Relaxed structures: Ge3N4

Biaxial strain was applied to Ge3N4 in the (0001) plane. Positive strain is tensile. The atoms and the rest of the lattice relaxed, so that the only stress is the imposed one.

Ge3N4 (P63/m), -0.5% biaxial strain in the (0001) plane, relaxed in PBE (GPAW):
{"group": "P6_3/m", "cell": {"a": 8.116, "c": 3.131}, "sites": [["Ge", "6h", 0.1694, 0.7633, 0.25], ["N", "2c", "1/3", "2/3", 0.25], ["N", "6h", 0.0265, 0.6963, 0.75]]}

Ge3N4 (P63/m), -1.5% biaxial strain in the (0001) plane, relaxed in PBE (GPAW):
{"group": "P6_3/m", "cell": {"a": 8.035, "c": 3.147}, "sites": [["Ge", "6h", 0.1671, 0.7615, 0.25], ["N", "2c", "1/3", "2/3", 0.25], ["N", "6h", 0.0257, 0.6961, 0.75]]}

Ge3N4 (P63/m), -1.5% biaxial strain in the (0001) plane, other dimensions held, relaxed in PBE (GPAW):
{"group": "P6_3/m", "cell": {"a": 8.035, "c": 3.124}, "sites": [["Ge", "6h", 0.1667, 0.7608, 0.25], ["N", "2c", "1/3", "2/3", 0.25], ["N", "6h", 0.0246, 0.6951, 0.75]]}
